Relaxed structures: Sb2SeTe2

In Sb2SeTe2, every Sb atom was replaced by Sc or Bi. Each began in the structure of Sb2SeTe2, and the atoms and the lattice relaxed within its symmetry.

Sb2SeTe2 (Cm), unstable to distortion according to a learned potential, relaxed in PBE+D3(BJ) (VASP):
{"group": "Cm", "cell": {"a": 14.99, "b": 4.147, "c": 9.44, "beta": 94.66}, "sites": [["Sb", "2a", 0.0167, 0, 0.7855], ["Sb", "2a", 0.236, 0, 0.2096], ["Sb", "2a", 0.2675, 0.5, 0.8001], ["Sb", "2a", 0.4806, 0.5, 0.2199], ["Se", "2a", 0.0672, 0.5, 0.3636], ["Se", "2a", 0.3344, 0.5, 0.3661], ["Te", "2a", 0.1366, 0.5, 0.009], ["Te", "2a", 0.1694, 0, 0.6189], ["Te", "2a", 0.3685, 0, 0.0083], ["Te", "2a", 0.4231, 0, 0.6191]]}

Bi2SeTe2 (Cm), unstable to distortion according to a learned potential, relaxed in PBE+D3(BJ) (VASP):
{"group": "Cm", "cell": {"a": 15.346, "b": 4.223, "c": 9.534, "beta": 93.7}, "sites": [["Bi", "2a", 0.02, 0, 0.7894], ["Bi", "2a", 0.233, 0, 0.2198], ["Bi", "2a", 0.2702, 0.5, 0.7887], ["Bi", "2a", 0.4783, 0.5, 0.2185], ["Se", "2a", 0.0672, 0.5, 0.3651], ["Se", "2a", 0.3306, 0.5, 0.3737], ["Te", "2a", 0.137, 0.5, 0.0065], ["Te", "2a", 0.171, 0, 0.6106], ["Te", "2a", 0.3673, 0, 0.0086], ["Te", "2a", 0.4255, 0, 0.6193]]}
